Relaxed structures: TiV2NbO8

In TiV2NbO8, every O atom was replaced by S or Se. Each began in the structure of TiV2NbO8, and the atoms and the lattice relaxed within its symmetry.

TiV2NbO8 (Cmm2), spin-polarized, relaxed in PBEsol (GPAW):
{"group": "Cmm2", "cell": {"a": 6.512, "b": 6.563, "c": 5.86}, "sites": [["Nb", "2a", 0, 0, 0.5098], ["O", "4d", 0.1953, 0.5, 0.4987], ["O", "4d", 0.2026, 0.5, 0.9911], ["O", "4e", 0, 0.1997, 0.2453], ["O", "4e", 0, 0.2039, 0.7476], ["Ti", "2b", 0, 0.5, 0.2522], ["V", "2a", 0, 0, 0.0045], ["V", "2b", 0, 0.5, 0.7681]]}

TiV2NbS8 (Cmm2), relaxed in PBE (CP2K):
{"group": "Cmm2", "cell": {"a": 8.242, "b": 8.29, "c": 6.604}, "sites": [["Nb", "2a", 0, 0, 0.5099], ["S", "4d", 0.1969, 0.5, 0.5065], ["S", "4d", 0.2039, 0.5, 0.9943], ["S", "4e", 0, 0.1998, 0.24], ["S", "4e", 0, 0.2074, 0.7581], ["Ti", "2b", 0, 0.5, 0.243], ["V", "2a", 0, 0, 0.9895], ["V", "2b", 0, 0.5, 0.7598]]}
